Relaxed structures: TaV2MoO6

In TaV2MoO6, every O atom was replaced by S or Se. Each began in the structure of TaV2MoO6, and the atoms and the lattice relaxed within its symmetry.

TaV2MoO6 (R3), spin-polarized, relaxed in PBE (GPAW) (doubtful):
{"group": "R3", "cell": {"a": 5.006, "c": 15.147}, "sites": [["Mo", "3a", 0, 0, 0.1615], ["O", "9b", 0.002, 0.6608, 0.9189], ["O", "9b", 0.0028, 0.3191, 0.7473], ["Ta", "3a", 0, 0, 0.659], ["V", "3a", 0, 0, 0.3397], ["V", "3a", 0, 0, 0.841]]}

TaV2MoO6 (R3), spin-polarized, relaxed in LDA (SIESTA):
{"group": "R3", "cell": {"a": 4.781, "c": 15.226}, "sites": [["Mo", "3a", 0, 0, 0.8376], ["O", "9b", 0.0012, 0.6636, 0.415], ["O", "9b", 0.0041, 0.3443, 0.9183], ["Ta", "3a", 0, 0, 0.3391], ["V", "3a", 0, 0, 0.1613], ["V", "3a", 0, 0, 0.6618]]}

TaV2MoS6 (R3), spin-polarized, relaxed in PBE (GPAW) (doubtful):
{"group": "R3", "cell": {"a": 5.911, "c": 17.228}, "sites": [["Mo", "3a", 0, 0, 0.8327], ["S", "9b", 0.0004, 0.6651, 0.751], ["S", "9b", 0.0022, 0.3388, 0.2502], ["Ta", "3a", 0, 0, 0.3329], ["V", "3a", 0, 0, 0.1642], ["V", "3a", 0, 0, 0.6665]]}

TaV2MoS6 (R3), spin-polarized, relaxed in LDA (SIESTA) (doubtful):
{"group": "R3", "cell": {"a": 5.618, "c": 17.328}, "sites": [["Mo", "3a", 0, 0, 0.8335], ["S", "9b", 0.0025, 0.6794, 0.0836], ["S", "9b", 0.0064, 0.3219, 0.5824], ["Ta", "3a", 0, 0, 0.3333], ["V", "3a", 0, 0, 0.1677], ["V", "3a", 0, 0, 0.6675]]}

TaV2MoSe6 (R3), spin-polarized, unstable to distortion according to a learned potential, relaxed in PBE (GPAW) (doubtful):
{"group": "R3", "cell": {"a": 6.337, "c": 17.618}, "sites": [["Mo", "3a", 0, 0, 0.1702], ["Se", "9b", 0.0008, 0.662, 0.2488], ["Se", "9b", 0.0061, 0.3334, 0.0825], ["Ta", "3a", 0, 0, 0.6702], ["V", "3a", 0, 0, 0.3309], ["V", "3a", 0, 0, 0.8349]]}

TaV2MoSe6 (R3), spin-polarized, unstable to distortion according to a learned potential, relaxed in LDA (SIESTA) (doubtful):
{"group": "R3", "cell": {"a": 6.201, "c": 17.246}, "sites": [["Mo", "3a", 0, 0, 0.8289], ["Se", "9b", 0.0046, 0.6569, 0.7509], ["Se", "9b", 0.0048, 0.3491, 0.25], ["Ta", "3a", 0, 0, 0.3294], ["V", "3a", 0, 0, 0.1684], ["V", "3a", 0, 0, 0.6706]]}
